Relaxed structures: TaRu2RhAl2

One point defect at a time was put into TaRu2RhAl2: Rh-on-Al antisite (next to 5 Al, 4 Rh, 4 Ru and 1 Ta); Ru vacancy (site 4 of 4); Rh vacancy (site 1 of 2). The perfect cell has 48 atoms. Its lattice was held, and the atoms relaxed.

A neutral Rh-on-Al antisite (next to 5 Al, 4 Rh, 4 Ru and 1 Ta) in TaRu2RhAl2 (P4mm), 48-atom cell, relaxed in r2SCAN:
{"group": "I4mm", "cell": {"a": 6.048, "c": 37.127}, "sites": [["Al", "2a", 0, 0, 0.0029], ["Al", "2a", 0, 0, 0.1707], ["Al", "2a", 0, 0, 0.2476], ["Al", "2a", 0, 0, 0.3246], ["Al", "2a", 0, 0, 0.5027], ["Al", "2a", 0, 0, 0.6707], ["Al", "2a", 0, 0, 0.7483], ["Al", "4b", 0, 0.5, 0.0027], ["Al", "4b", 0, 0.5, 0.1708], ["Al", "4b", 0, 0.5, 0.2484], ["Al", "4b", 0, 0.5, 0.3267], ["Rh", "2a", 0, 0, 0.8304], ["Rh", "8c", 0.2383, 0.2383, 0.3689], ["Rh", "8c", 0.2485, 0.2485, 0.9629], ["Ru", "8c", 0.2476, 0.2476, 0.7889], ["Ru", "8c", 0.2499, 0.2499, 0.2086], ["Ru", "8c", 0.2499, 0.2499, 0.5436], ["Ru", "8c", 0.25, 0.25, 0.1278], ["Ta", "2a", 0, 0, 0.0866], ["Ta", "2a", 0, 0, 0.4162], ["Ta", "2a", 0, 0, 0.5865], ["Ta", "2a", 0, 0, 0.9119], ["Ta", "4b", 0, 0.5, 0.0865], ["Ta", "4b", 0, 0.5, 0.414]]}

A neutral Rh-on-Al antisite (next to 5 Al, 4 Rh, 4 Ru and 1 Ta) in TaRu2RhAl2 (P4mm), 48-atom cell, relaxed in PBEsol:
{"group": "I4mm", "cell": {"a": 6.023, "c": 37.06}, "sites": [["Al", "2a", 0, 0, 0.0029], ["Al", "2a", 0, 0, 0.1704], ["Al", "2a", 0, 0, 0.2477], ["Al", "2a", 0, 0, 0.3249], ["Al", "2a", 0, 0, 0.5026], ["Al", "2a", 0, 0, 0.6705], ["Al", "2a", 0, 0, 0.7485], ["Al", "4b", 0, 0.5, 0.0027], ["Al", "4b", 0, 0.5, 0.1706], ["Al", "4b", 0, 0.5, 0.2486], ["Al", "4b", 0, 0.5, 0.3271], ["Rh", "2a", 0, 0, 0.8306], ["Rh", "8c", 0.2382, 0.2382, 0.3687], ["Rh", "8c", 0.2481, 0.2481, 0.9629], ["Ru", "8c", 0.2474, 0.2474, 0.7889], ["Ru", "8c", 0.2499, 0.2499, 0.2086], ["Ru", "8c", 0.2499, 0.2499, 0.5435], ["Ru", "8c", 0.25, 0.25, 0.1279], ["Ta", "2a", 0, 0, 0.0865], ["Ta", "2a", 0, 0, 0.4165], ["Ta", "2a", 0, 0, 0.5864], ["Ta", "2a", 0, 0, 0.9117], ["Ta", "4b", 0, 0.5, 0.0864], ["Ta", "4b", 0, 0.5, 0.4142]]}

A neutral Ru vacancy (site 4 of 4) in TaRu2RhAl2 (P4mm), 48-atom cell, relaxed in r2SCAN:
{"group": "I4mm", "cell": {"a": 6.048, "c": 37.127}, "sites": [["Al", "8c", 0.2439, 0.2439, 0.498], ["Al", "8c", 0.2474, 0.2474, 0.0756], ["Al", "8c", 0.2494, 0.2494, 0.2531], ["Al", "8c", 0.2496, 0.2496, 0.9213], ["Rh", "2a", 0, 0, 0.1175], ["Rh", "2a", 0, 0, 0.213], ["Rh", "2a", 0, 0, 0.6181], ["Rh", "2a", 0, 0, 0.7137], ["Rh", "4b", 0, 0.5, 0.1174], ["Rh", "4b", 0, 0.5, 0.2135], ["Ru", "2a", 0, 0, 0.294], ["Ru", "2a", 0, 0, 0.3778], ["Ru", "2a", 0, 0, 0.4574], ["Ru", "2a", 0, 0, 0.5388], ["Ru", "2a", 0, 0, 0.7942], ["Ru", "2a", 0, 0, 0.8786], ["Ru", "2a", 0, 0, 0.9598], ["Ru", "4b", 0, 0.5, 0.0384], ["Ru", "4b", 0, 0.5, 0.294], ["Ru", "4b", 0, 0.5, 0.3781], ["Ru", "4b", 0, 0.5, 0.4589], ["Ta", "8c", 0.249, 0.249, 0.6646], ["Ta", "8c", 0.2499, 0.2499, 0.337]]}

A neutral Ru vacancy (site 4 of 4) in TaRu2RhAl2 (P4mm), 48-atom cell, relaxed in PBEsol:
{"group": "I4mm", "cell": {"a": 6.023, "c": 37.06}, "sites": [["Al", "8c", 0.2463, 0.2463, 0.4983], ["Al", "8c", 0.2468, 0.2468, 0.0759], ["Al", "8c", 0.2494, 0.2494, 0.253], ["Al", "8c", 0.2499, 0.2499, 0.421], ["Rh", "2a", 0, 0, 0.1178], ["Rh", "2a", 0, 0, 0.2129], ["Rh", "2a", 0, 0, 0.6181], ["Rh", "2a", 0, 0, 0.7136], ["Rh", "4b", 0, 0.5, 0.1175], ["Rh", "4b", 0, 0.5, 0.2133], ["Ru", "2a", 0, 0, 0.2938], ["Ru", "2a", 0, 0, 0.3779], ["Ru", "2a", 0, 0, 0.4577], ["Ru", "2a", 0, 0, 0.5389], ["Ru", "2a", 0, 0, 0.7939], ["Ru", "2a", 0, 0, 0.8785], ["Ru", "2a", 0, 0, 0.9593], ["Ru", "4b", 0, 0.5, 0.0385], ["Ru", "4b", 0, 0.5, 0.2938], ["Ru", "4b", 0, 0.5, 0.3781], ["Ru", "4b", 0, 0.5, 0.459], ["Ta", "8c", 0.2488, 0.2488, 0.6647], ["Ta", "8c", 0.25, 0.25, 0.8368]]}

A neutral Rh vacancy (site 1 of 2) in TaRu2RhAl2 (P4mm), 48-atom cell, relaxed in r2SCAN:
{"group": "I4mm", "cell": {"a": 6.048, "c": 37.127}, "sites": [["Al", "8c", 0.2471, 0.2471, 0.0767], ["Al", "8c", 0.2475, 0.2475, 0.4989], ["Al", "8c", 0.2491, 0.2491, 0.2525], ["Al", "8c", 0.25, 0.25, 0.921], ["Rh", "2a", 0, 0, 0.2105], ["Rh", "2a", 0, 0, 0.6173], ["Rh", "2a", 0, 0, 0.7134], ["Rh", "4b", 0, 0.5, 0.1195], ["Rh", "4b", 0, 0.5, 0.2131], ["Ru", "2a", 0, 0, 0.0383], ["Ru", "2a", 0, 0, 0.2931], ["Ru", "2a", 0, 0, 0.3775], ["Ru", "2a", 0, 0, 0.4583], ["Ru", "2a", 0, 0, 0.5389], ["Ru", "2a", 0, 0, 0.7937], ["Ru", "2a", 0, 0, 0.8778], ["Ru", "2a", 0, 0, 0.9586], ["Ru", "4b", 0, 0.5, 0.0399], ["Ru", "4b", 0, 0.5, 0.2935], ["Ru", "4b", 0, 0.5, 0.3777], ["Ru", "4b", 0, 0.5, 0.4587], ["Ta", "8c", 0.2477, 0.2477, 0.6642], ["Ta", "8c", 0.25, 0.25, 0.8365]]}

A neutral Rh vacancy (site 1 of 2) in TaRu2RhAl2 (P4mm), 48-atom cell, relaxed in PBEsol:
{"group": "I4mm", "cell": {"a": 6.023, "c": 37.06}, "sites": [["Al", "8c", 0.245, 0.245, 0.0774], ["Al", "8c", 0.2469, 0.2469, 0.499], ["Al", "8c", 0.2491, 0.2491, 0.2524], ["Al", "8c", 0.2499, 0.2499, 0.9207], ["Rh", "2a", 0, 0, 0.2108], ["Rh", "2a", 0, 0, 0.6175], ["Rh", "2a", 0, 0, 0.7131], ["Rh", "4b", 0, 0.5, 0.1194], ["Rh", "4b", 0, 0.5, 0.2129], ["Ru", "2a", 0, 0, 0.0378], ["Ru", "2a", 0, 0, 0.293], ["Ru", "2a", 0, 0, 0.3776], ["Ru", "2a", 0, 0, 0.4583], ["Ru", "2a", 0, 0, 0.5394], ["Ru", "2a", 0, 0, 0.7934], ["Ru", "2a", 0, 0, 0.8779], ["Ru", "2a", 0, 0, 0.9586], ["Ru", "4b", 0, 0.5, 0.04], ["Ru", "4b", 0, 0.5, 0.2933], ["Ru", "4b", 0, 0.5, 0.3778], ["Ru", "4b", 0, 0.5, 0.4586], ["Ta", "8c", 0.2482, 0.2482, 0.6643], ["Ta", "8c", 0.2499, 0.2499, 0.8363]]}
